Sr4SbNbS8 (C2/m)

Sr4SbNbS8 was built from Ba4SbNbS8 (C2/m; itself made from Ba2HfS4 by substitution) by replacing Ba by Sr.

Method
The geometry is from PBE (420 eV cutoff) under symmetry constraints. Values from the machine-learned potential PET-OMat-S follow a separate relaxation.

Computing times, on virtual CPUs of a shared Intel Xeon (Granite Rapids) server
Method | k-points | One run
PBE | 6×6×3 | 54 s on 1 CPU
r2SCAN | 6×6×3 | 2.3 min on 1 CPU
PET-OMat-S | n/a | under 1 s on 1 CPU
One run is the wall time to compute the 14-atom cell from scratch, at fixed geometry with those k-points, plus any analysis of its bands, orbitals and charges, which differs between methods.

A machine-learned potential finds that this structure, once disturbed, distorts and gains at least 49 meV per atom. The density of states is a broadened average over interpolated bands, and can be 20% or more from the value at the Fermi level itself. The formation energy's elemental references include the S8 molecule. A review of the runs doubts the density of states, as the average over energy may be far from the value at the Fermi level itself, and can even change the other way.

Properties
Property | Method and value
Formation energy (eV/atom) | PBE gives −1.374, PET-OMat-S gives −1.349
Volume per atom (Å³) | PBE gives 26.57, PET-OMat-S gives 26.63
Bulk modulus (GPa) | PET-OMat-S gives 49
Density of states within 0.4 eV of E_F (states/eV per atom) | PBE gives 0.19

It has no band gap in PBE, and the states at the Fermi level are mainly Nb d and S p.

Stability
At 0 K, PET-OMat-S finds it unstable, with imaginary vibration at the zone centre (down to 155i cm⁻¹).

Structure
The crystal is monoclinic (C2/m). Its primitive cell in extended XYZ format, in Å:
14
Lattice="-2.5137 -2.5134 7.5168 2.5137 -2.5134 7.5168 0 9.8537 -0.0299" pbc="T T T"
S 0 2.385 0.64
S 0 -2.513 7.517
S 0 -0.697 12.393
S 0 -0.523 2.376
S 0 2.442 14.363
S 0 2.413 7.502
S 0 5.35 12.628
S 0 5.524 2.611
Nb 0 0 0
Sb 0 4.927 -0.015
Sr 0 -0.005 5.33
Sr 0 -0.18 9.608
Sr 0 5.007 5.395
Sr 0 4.832 9.674